Relaxed structures: Zr6NbRh5

In Zr6NbRh5, one Zr atom in 12 (next to 2 Nb and 6 Rh) was replaced by Sc, Ti or Mn. All runs used one cell of 24 atoms, in which the atoms and the lattice relaxed.

Zr6NbRh5 (C2/m), relaxed in r2SCAN:
{"group": "C2/m", "cell": {"a": 8.135, "b": 13.863, "c": 4.632, "beta": 124.68}, "sites": [["Nb", "2c", 0, 0, 0.5], ["Rh", "2b", 0, 0.5, 0], ["Rh", "4g", 0, 0.168, 0], ["Rh", "4h", 0, 0.3313, 0.5], ["Zr", "4i", 0.2485, 0.5, 0.7487], ["Zr", "8j", 0.2495, 0.3328, 0.2495]]}

Zr6NbRh5 (C2/m), relaxed in PBEsol:
{"group": "C2/m", "cell": {"a": 8.055, "b": 13.759, "c": 4.597, "beta": 124.76}, "sites": [["Nb", "2c", 0, 0, 0.5], ["Rh", "2b", 0, 0.5, 0], ["Rh", "4g", 0, 0.1677, 0], ["Rh", "4h", 0, 0.3315, 0.5], ["Zr", "4i", 0.2485, 0.5, 0.7485], ["Zr", "8j", 0.2494, 0.3328, 0.2494]]}

Sc substituting for Zr (next to 2 Nb and 6 Rh) in Zr6NbRh5 (C2/m), 1 in 12, relaxed in r2SCAN:
24
Lattice="-2.316 -3.3484 -6.9002 2.316 3.3484 -6.9002 4.631 -6.6962 0" pbc="T T T"
Rh 4.634 -6.675 -11.487
Zr 2.326 -5.022 -11.507
Zr 2.315 -1.674 -11.495
Rh 2.317 -6.685 -9.231
Zr 4.632 -5.022 -9.203
Rh 2.313 -3.36 -9.232
Zr -0.011 -1.672 -9.205
Rh 2.313 -0.005 -9.219
Sc 2.319 -8.326 -6.9
Zr 2.315 -5.054 -6.9
Nb 0.016 -3.36 -6.9
Nb 4.615 -3.36 -6.9
Zr 2.31 -1.689 -6.9
Rh 0 -0.008 -6.9
Rh 4.63 -0.004 -6.9
Zr 2.317 1.676 -6.9
Rh 2.317 -6.685 -4.569
Zr 4.632 -5.022 -4.597
Rh 2.313 -3.36 -4.569
Zr -0.011 -1.672 -4.595
Rh 2.313 -0.005 -4.582
Rh 4.634 -6.675 -2.314
Zr 2.326 -5.022 -2.294
Zr 2.315 -1.674 -2.305

Sc substituting for Zr (next to 2 Nb and 6 Rh) in Zr6NbRh5 (C2/m), 1 in 12, relaxed in PBEsol:
24
Lattice="-2.2982 -3.3139 -6.846 2.2982 3.3139 -6.846 4.5939 -6.626 0" pbc="T T T"
Rh 4.596 -6.605 -11.402
Zr 2.306 -4.97 -11.415
Zr 2.297 -1.658 -11.405
Rh 2.298 -6.618 -9.153
Rh 2.296 -3.323 -9.154
Zr 4.595 -4.971 -9.132
Zr -0.009 -1.654 -9.134
Rh 2.296 -0.004 -9.143
Sc 2.3 -8.241 -6.846
Zr 2.296 -4.998 -6.846
Nb 0.014 -3.323 -6.846
Nb 4.58 -3.324 -6.846
Zr 2.293 -1.668 -6.846
Rh -0.001 -0.007 -6.846
Rh 4.595 -0.004 -6.846
Zr 2.299 1.658 -6.846
Zr 4.595 -4.971 -4.56
Zr -0.009 -1.654 -4.558
Rh 2.298 -6.618 -4.539
Rh 2.296 -3.323 -4.537
Rh 2.296 -0.004 -4.549
Rh 4.596 -6.605 -2.29
Zr 2.306 -4.97 -2.277
Zr 2.297 -1.658 -2.286

Ti substituting for Zr (next to 2 Nb and 6 Rh) in Zr6NbRh5 (C2/m), 1 in 12, relaxed in r2SCAN:
24
Lattice="-2.3015 -3.3338 -6.914 2.3015 3.3338 -6.914 4.5996 -6.6653 0" pbc="T T T"
Rh 4.599 -6.632 -11.521
Zr 2.322 -4.993 -11.538
Zr 2.296 -1.67 -11.505
Rh 2.299 -6.689 -9.202
Zr 4.605 -4.997 -9.227
Rh 2.301 -3.344 -9.23
Zr -0.024 -1.656 -9.201
Rh 2.3 0.005 -9.245
Ti 2.297 -8.372 -6.914
Rh 0.045 -6.673 -6.914
Rh 4.552 -6.677 -6.914
Zr 2.298 -5.043 -6.914
Nb -0.039 -3.31 -6.914
Nb 4.638 -3.306 -6.914
Zr 2.3 -1.65 -6.914
Zr 2.304 1.672 -6.914
Rh 2.299 -6.689 -4.626
Zr 4.605 -4.997 -4.601
Rh 2.301 -3.344 -4.598
Zr -0.024 -1.656 -4.627
Rh 2.3 0.005 -4.583
Rh 4.599 -6.632 -2.307
Zr 2.322 -4.993 -2.29
Zr 2.296 -1.67 -2.323

Ti substituting for Zr (next to 2 Nb and 6 Rh) in Zr6NbRh5 (C2/m), 1 in 12, relaxed in PBEsol:
24
Lattice="-2.2854 -3.2974 -6.8602 2.2854 3.2974 -6.8602 4.5667 -6.592 0" pbc="T T T"
Rh 4.566 -6.56 -11.44
Zr 2.303 -4.94 -11.444
Zr 2.279 -1.653 -11.42
Zr 4.572 -4.944 -9.156
Rh 2.284 -3.304 -9.154
Rh 2.284 0.004 -9.171
Rh 2.282 -6.616 -9.125
Zr -0.021 -1.638 -9.133
Ti 2.28 -8.279 -6.86
Rh 0.046 -6.603 -6.86
Rh 4.518 -6.604 -6.86
Zr 2.283 -4.98 -6.86
Nb -0.037 -3.274 -6.86
Nb 4.603 -3.27 -6.86
Zr 2.285 -1.629 -6.86
Zr 2.286 1.651 -6.86
Rh 2.282 -6.616 -4.596
Zr 4.572 -4.944 -4.564
Rh 2.284 -3.304 -4.566
Zr -0.021 -1.638 -4.588
Rh 2.284 0.004 -4.549
Rh 4.566 -6.56 -2.281
Zr 2.303 -4.94 -2.277
Zr 2.279 -1.653 -2.301

Mn substituting for Zr (next to 2 Nb and 6 Rh) in Zr6NbRh5 (C2/m), 1 in 12, spin-polarized, relaxed in r2SCAN:
24
Lattice="-2.2964 -3.3471 -6.8896 2.2964 3.3471 -6.8896 4.5937 -6.6948 0" pbc="T T T"
Zr 2.372 -5 -11.543
Rh 0.008 0.006 -11.45
Zr 2.294 -1.669 -11.44
Rh 2.294 -6.635 -9.243
Zr 4.599 -5.012 -9.187
Rh 2.291 -3.376 -9.198
Rh 2.298 -0.02 -9.197
Zr -0.074 -1.667 -9.143
Mn 2.303 -8.359 -6.89
Rh -0.005 -6.672 -6.89
Rh 4.591 -6.686 -6.89
Zr 2.291 -5.142 -6.89
Nb -0.019 -3.356 -6.89
Nb 4.611 -3.351 -6.89
Zr 2.286 -1.713 -6.89
Zr 2.309 1.686 -6.89
Zr 4.599 -5.012 -4.592
Rh 2.291 -3.376 -4.581
Zr -0.074 -1.667 -4.637
Rh 2.298 -0.02 -4.582
Rh 2.294 -6.635 -4.536
Zr 2.294 -1.669 -2.339
Rh 0.008 0.006 -2.329
Zr 2.372 -5 -2.236

Mn substituting for Zr (next to 2 Nb and 6 Rh) in Zr6NbRh5 (C2/m), 1 in 12, spin-polarized, relaxed in PBEsol:
24
Lattice="-2.274 -3.3099 -6.8421 2.274 3.3099 -6.8421 4.5455 -6.6182 0" pbc="T T T"
Zr 2.352 -4.939 -11.465
Zr 2.269 -1.652 -11.358
Rh 0.005 -0.005 -11.376
Rh 2.269 -6.563 -9.164
Zr 4.552 -4.956 -9.13
Rh 2.27 -3.329 -9.122
Zr -0.08 -1.647 -9.071
Rh 2.276 -0.018 -9.136
Mn 2.277 -8.308 -6.842
Rh -0.001 -6.593 -6.842
Rh 4.538 -6.604 -6.842
Zr 2.267 -5.077 -6.842
Nb -0.043 -3.305 -6.842
Nb 4.586 -3.299 -6.842
Zr 2.266 -1.677 -6.842
Zr 2.282 1.664 -6.842
Zr 4.552 -4.956 -4.554
Rh 2.27 -3.329 -4.563
Zr -0.08 -1.647 -4.613
Rh 2.269 -6.563 -4.521
Rh 2.276 -0.018 -4.548
Zr 2.269 -1.652 -2.326
Rh 0.005 -0.005 -2.308
Zr 2.352 -4.939 -2.219
